Relaxed structures: SrLaCuSe3

One point defect at a time was put into SrLaCuSe3: Cu vacancy; Cu-on-Se antisite (3-fold site). The perfect cell has 36 atoms. Its lattice was held, and the atoms relaxed.

SrLaCuSe3 (P-1), relaxed in r2SCAN:
{"group": "P-1", "cell": {"a": 4.18, "b": 8.881, "c": 9.102, "alpha": 78.94, "beta": 90.0, "gamma": 90.0}, "sites": [["Cu", "2i", 0.2501, 0.079, 0.4187], ["La", "2i", 0.25, 0.6681, 0.822], ["Se", "2i", 0.2499, 0.796, 0.4995], ["Se", "2i", 0.2499, 0.578, 0.1653], ["Se", "2i", 0.25, 0.1005, 0.1416], ["Sr", "2i", 0.2501, 0.1731, 0.7702]]}

SrLaCuSe3 (started in P-1), relaxed in PBEsol (doubtful: it relaxed to a cell whose proportions differ from the given one's by over 8%):
{"group": "P2_1/m", "cell": {"a": 8.759, "b": 4.122, "c": 8.966, "beta": 100.86}, "sites": [["Cu", "2e", 0.0805, 0.25, 0.5823], ["La", "2e", 0.3316, 0.75, 0.8222], ["Se", "2e", 0.0994, 0.25, 0.8598], ["Se", "2e", 0.2049, 0.75, 0.4979], ["Se", "2e", 0.4216, 0.75, 0.1658], ["Sr", "2e", 0.1722, 0.25, 0.2294]]}

A neutral Cu vacancy in SrLaCuSe3 (P-1), 36-atom cell, relaxed in r2SCAN:
35
Lattice="8.8809 -4.1803 0.0173 -1.7632 4.1803 8.9299 -8.8809 -8.3606 -0.0173" pbc="T T T"
Se -1.168 -11.491 1.262
Se -1.156 -7.313 1.265
Se -1.164 -3.142 1.272
Se -5.434 -7.289 1.459
Se 3.447 -7.325 1.48
La -3.281 -5.232 1.546
Se 3.457 -3.149 1.468
La -3.284 -9.4 1.627
La 5.607 -5.223 1.562
Sr 1.133 -5.218 1.989
Sr 1.135 -1.051 1.959
Sr 1.079 -9.408 2.172
Cu -1.395 -7.314 3.793
Cu -1.467 -3.138 3.782
Cu -1.398 1.046 3.784
Se -2.559 -9.403 4.449
Se 0.952 -7.125 4.433
Se 0.951 0.856 4.421
Se -2.699 -5.218 4.455
Se 0.903 -3.141 4.464
Se -2.698 -1.056 4.452
Cu -0.332 -1.091 5.144
Cu -0.337 -5.183 5.172
Sr -2.863 -7.35 6.905
Sr -2.915 -3.141 6.934
Sr -2.858 1.086 6.887
La -7.411 -3.147 7.318
La 1.481 1.064 7.313
La 1.498 -3.141 7.366
Se -5.221 -1.038 7.431
Se 3.659 -1.048 7.445
Se -5.227 -5.229 7.452
Se -0.633 -5.214 7.681
Se -0.628 -1.053 7.653
Se -0.597 3.132 7.742

A neutral Cu vacancy in SrLaCuSe3 (P-1), 36-atom cell, relaxed in PBEsol (doubtful: it relaxed to a cell whose proportions differ from the given one's by over 8%):
35
Lattice="8.7592 -4.1219 0.0333 -1.7226 4.1219 8.7993 -8.7592 -8.2439 -0.0333" pbc="T T T"
Se -1.135 -11.331 1.227
Se -1.123 -7.21 1.232
Se -1.13 -3.099 1.237
Se -5.36 -7.188 1.44
Se 3.399 -7.223 1.475
La -3.228 -5.158 1.518
La 5.539 -5.151 1.546
Se 3.411 -3.105 1.457
La -3.231 -9.269 1.6
Sr 1.116 -1.039 1.935
Sr 1.117 -5.145 1.97
Sr 1.062 -9.275 2.141
Cu -1.386 -7.195 3.712
Cu -1.442 -3.093 3.702
Cu -1.387 1.015 3.703
Se 0.948 0.854 4.35
Se -2.511 -9.272 4.395
Se 0.945 -7.038 4.368
Se -2.669 -5.142 4.4
Se 0.913 -3.097 4.389
Se -2.67 -1.042 4.394
Cu -0.321 -5.11 5.125
Cu -0.317 -1.076 5.095
Sr -2.803 -7.245 6.798
Sr -2.854 -3.096 6.824
Sr -2.799 1.068 6.781
La -7.293 -3.099 7.211
La 1.477 1.045 7.216
Se -5.135 -5.156 7.338
La 1.486 -3.096 7.266
Se -5.131 -1.022 7.308
Se 3.628 -1.035 7.335
Se -0.623 -5.14 7.592
Se -0.618 -1.038 7.558
Se -0.58 3.089 7.624

A neutral Cu-on-Se antisite (3-fold site) in SrLaCuSe3 (P-1), 36-atom cell, relaxed in r2SCAN:
36
Lattice="8.8809 -4.1803 0.0173 -1.7632 4.1803 8.9299 -8.8809 -8.3606 -0.0173" pbc="T T T"
Se -1.148 -11.508 1.261
Se -1.144 -7.313 1.273
Se -1.152 -3.129 1.288
Se -5.44 -7.317 1.427
Se 3.419 -7.328 1.492
Se 3.451 -3.125 1.463
La -3.256 -9.401 1.56
La -3.278 -5.223 1.619
La 5.598 -5.235 1.628
Sr 1.105 -9.415 2.01
Sr 1.106 -5.215 2.037
Sr 1.128 -1.049 2.02
Cu -1.446 1.043 3.747
Cu -1.533 -7.333 3.795
Cu -1.52 -3.114 3.808
Se 0.868 -7.317 4.449
Cu -2.551 -5.224 4.423
Se 0.944 1.044 4.444
Se -2.707 -9.435 4.451
Se 0.881 -3.132 4.47
Se -2.701 -1.017 4.49
Cu -0.305 -5.223 5.14
Cu -0.334 -9.444 5.178
Cu -0.322 -1.009 5.193
Sr -2.866 -7.388 6.931
Sr -2.878 1.05 6.93
Sr -2.86 -3.062 6.956
Se -5.131 -5.217 7.335
La -7.354 -3.14 7.308
La 1.544 1.047 7.326
La 1.501 -3.132 7.364
Se 3.676 -1.065 7.483
Se -5.201 -1.032 7.513
Se -0.65 -5.236 7.593
Se -0.593 -1.019 7.676
Se -0.587 3.123 7.658

A neutral Cu-on-Se antisite (3-fold site) in SrLaCuSe3 (P-1), 36-atom cell, relaxed in PBEsol (doubtful: it relaxed to a cell whose proportions differ from the given one's by over 8%):
36
Lattice="8.7592 -4.1219 0.0333 -1.7226 4.1219 8.7993 -8.7592 -8.2439 -0.0333" pbc="T T T"
Se -1.12 -11.349 1.227
Se -1.118 -7.207 1.242
Se -1.127 -3.089 1.257
Se -5.37 -7.216 1.407
La -3.209 -9.273 1.525
Se 3.37 -7.225 1.491
Se 3.396 -3.081 1.452
La -3.24 -5.151 1.592
La 5.523 -5.158 1.61
Sr 1.084 -9.285 1.976
Sr 1.086 -5.142 2.007
Sr 1.106 -1.034 1.987
Cu -1.484 -7.272 3.71
Cu -1.469 -3.031 3.727
Cu -1.435 1.027 3.677
Se -2.685 -9.303 4.393
Se 0.883 -7.218 4.375
Cu -2.487 -5.151 4.366
Se 0.896 -3.085 4.401
Se -2.678 -1.005 4.435
Se 0.941 1.03 4.368
Cu -0.317 -9.311 5.111
Cu -0.243 -5.153 5.091
Cu -0.305 -0.995 5.129
Sr -2.815 -7.278 6.818
Sr -2.807 -3.023 6.847
Sr -2.822 1.037 6.832
Se -5.048 -5.142 7.214
La -7.246 -3.097 7.199
La 1.529 1.033 7.227
La 1.487 -3.088 7.274
Se -5.112 -1.018 7.404
Se 3.64 -1.049 7.377
Se -0.643 -5.164 7.501
Se -0.586 -1.003 7.578
Se -0.582 3.081 7.56
